Trigonal Co3NiCu8 from first principles

Co3NiCu8 was modelled from NiCu2 (P-3m1) by replacing 75% of the Ni by Co in an ordered pattern.

Method
Structure relaxed by r2SCAN in our DFT code. Also run on that structure: OFR2 (VASP). Relaxed separately: PBEsol (our DFT code) and the machine-learned potential PET-OMat-S.

Computing times, on virtual CPUs of a shared AMD EPYC server
Method | k-points | One run
r2SCAN (our DFT code) | 7×7×5 | 2.1 min on 1 CPU
PBEsol (our DFT code) | 7×7×5 | 87 s on 1 CPU
OFR2 (VASP) | 7×7×5 | not given
r2SCAN (our DFT code, second run) | 7×7×5 | 56 s on 1 CPU
PET-OMat-S | n/a | under 1 s on 1 CPU
PBEsol+DMFT (w2dynamics) | 10×10×6 | not given
One run is the wall time to compute the 12-atom cell from scratch, at fixed geometry with those k-points, plus any analysis of its bands, orbitals and charges, which differs between methods. DMFT's k-points and times are for primitive cells, which can have fewer atoms, and one run covers its bands and all the iterations of its loop.

r2SCAN tends to overstate a metal's moments. OFR2 is an orbital-free form of r2SCAN, made for metals, which takes the density's Laplacian in place of the kinetic energy density. The density of states is a broadened average over interpolated bands, and can be 20% or more from the value at the Fermi level itself. Bulk Co3NiCu8 was computed with parallel spins. At its relaxed geometry under PBEsol, the lower of two antiparallel starts ends within 15 meV per magnetic atom, so the true order is left open. That test may not hold for r2SCAN, which finds much larger moments.

Properties
Property | r2SCAN | PBEsol | PET-OMat-S | OFR2
Formation energy (eV/atom) | 0.075 | 0.084 | 0.081 | n/a
Spin moment per atom (μB) | 0.49 | 0.38 | n/a | 0.43
Volume per atom (Å³) | 11.24 | 10.98 | 11.44 | n/a
Bulk modulus (GPa) | n/a | 189 | 158 | n/a
Density of states within 0.4 eV of E_F (states/eV per atom) | 0.55 | 0.80 | n/a | 0.68
Shear modulus (GPa) | n/a | 77 | 64 | n/a
Debye temperature from elasticity (K) | n/a | 429 | 393 | n/a

It has no band gap in r2SCAN. Dynamical mean-field theory (PBEsol+DMFT in w2dynamics; U = 7.3 eV and J = 0.88 eV on Co d; U = 8.5 eV and J = 0.93 eV on Ni d) describes the paramagnet at 600 K. Such results depend on U and J. The paramagnet is a metal whose quasiparticles are damped, so its mass enhancement is rough. It has a mass enhancement of 2.8 and unscreened d moments of up to 1.0 μB.

Stability
At 0 K, r2SCAN finds no imaginary vibration at the zone centre. In r2SCAN it is unstable against its elements.

Structure
The crystal is trigonal, P-3m1 (No. 164), with a = 4.980 Å, c = 6.280 Å. Its sites are Co 3e (0, 1/2, 0); Ni 1a (0, 0, 0); Cu 2d (2/3, 1/3, 0.334), 6i (0.1664, 0.3327, 0.333).